Relaxed structures: TaTiCo6

In TaTiCo6, every Ti atom was replaced by Nb, Mo or W. Each began in the structure of TaTiCo6, and the atoms and the lattice relaxed within its symmetry.

TaTiCo6 (I4mm), spin-polarized, relaxed in r2SCAN (VASP) (doubtful):
{"group": "I4mm", "cell": {"a": 3.575, "c": 14.894}, "sites": [["Co", "2a", 0, 0, 0.3774], ["Co", "2a", 0, 0, 0.6256], ["Co", "4b", 0, 0.5, 0.0017], ["Co", "4b", 0, 0.5, 0.2477], ["Ta", "2a", 0, 0, 0.8809], ["Ti", "2a", 0, 0, 0.1173]]}

TaTiCo6 (I4mm), spin-polarized, relaxed in PBEsol (VASP):
{"group": "I4mm", "cell": {"a": 3.573, "c": 14.27}, "sites": [["Co", "2a", 0, 0, 0.3745], ["Co", "2a", 0, 0, 0.6256], ["Co", "4b", 0, 0.5, 0.0022], ["Co", "4b", 0, 0.5, 0.248], ["Ta", "2a", 0, 0, 0.8765], ["Ti", "2a", 0, 0, 0.123]]}

TaTiCo6 (I4mm), spin-polarized, relaxed in GAM (VASP) (doubtful):
{"group": "I4mm", "cell": {"a": 3.623, "c": 14.766}, "sites": [["Co", "2a", 0, 0, 0.3762], ["Co", "2a", 0, 0, 0.625], ["Co", "4b", 0, 0.5, 0.0018], ["Co", "4b", 0, 0.5, 0.2481], ["Ta", "2a", 0, 0, 0.8776], ["Ti", "2a", 0, 0, 0.1214]]}

TaTiCo6 (I4mm), spin-polarized, relaxed in rSCAN (GPAW):
{"group": "I4mm", "cell": {"a": 3.576, "c": 14.869}, "sites": [["Co", "2a", 0, 0, 0.3774], ["Co", "2a", 0, 0, 0.6255], ["Co", "4b", 0, 0.5, 0.0017], ["Co", "4b", 0, 0.5, 0.2477], ["Ta", "2a", 0, 0, 0.8806], ["Ti", "2a", 0, 0, 0.1176]]}

TaMoCo6 (I4mm), relaxed in PBEsol (VASP):
{"group": "I4mm", "cell": {"a": 3.567, "c": 14.27}, "sites": [["Co", "2a", 0, 0, 0.3774], ["Co", "2a", 0, 0, 0.6226], ["Co", "4b", 0, 0.5, 0.0033], ["Co", "4b", 0, 0.5, 0.2463], ["Mo", "2a", 0, 0, 0.1268], ["Ta", "2a", 0, 0, 0.8739]]}

TaMoCo6 (I4mm), relaxed in GAM (VASP):
{"group": "I4mm", "cell": {"a": 3.608, "c": 14.425}, "sites": [["Co", "2a", 0, 0, 0.3767], ["Co", "2a", 0, 0, 0.6235], ["Co", "4b", 0, 0.5, 0.0031], ["Co", "4b", 0, 0.5, 0.2466], ["Mo", "2a", 0, 0, 0.126], ["Ta", "2a", 0, 0, 0.8743]]}

TaWCo6 (I4mm), relaxed in PBEsol (VASP):
{"group": "I4mm", "cell": {"a": 3.572, "c": 14.285}, "sites": [["Co", "2a", 0, 0, 0.3776], ["Co", "2a", 0, 0, 0.6227], ["Co", "4b", 0, 0.5, 0.0029], ["Co", "4b", 0, 0.5, 0.2468], ["Ta", "2a", 0, 0, 0.8738], ["W", "2a", 0, 0, 0.1265]]}

TaWCo6 (I4mm), relaxed in GAM (VASP):
{"group": "I4mm", "cell": {"a": 3.61, "c": 14.429}, "sites": [["Co", "2a", 0, 0, 0.3767], ["Co", "2a", 0, 0, 0.6236], ["Co", "4b", 0, 0.5, 0.0029], ["Co", "4b", 0, 0.5, 0.2469], ["Ta", "2a", 0, 0, 0.8743], ["W", "2a", 0, 0, 0.1258]]}

TaWCo6 (I4mm), relaxed in rSCAN (GPAW):
{"group": "I4mm", "cell": {"a": 3.585, "c": 14.353}, "sites": [["Co", "2a", 0, 0, 0.3777], ["Co", "2a", 0, 0, 0.6225], ["Co", "4b", 0, 0.5, 0.003], ["Co", "4b", 0, 0.5, 0.2467], ["Ta", "2a", 0, 0, 0.8735], ["W", "2a", 0, 0, 0.1269]]}
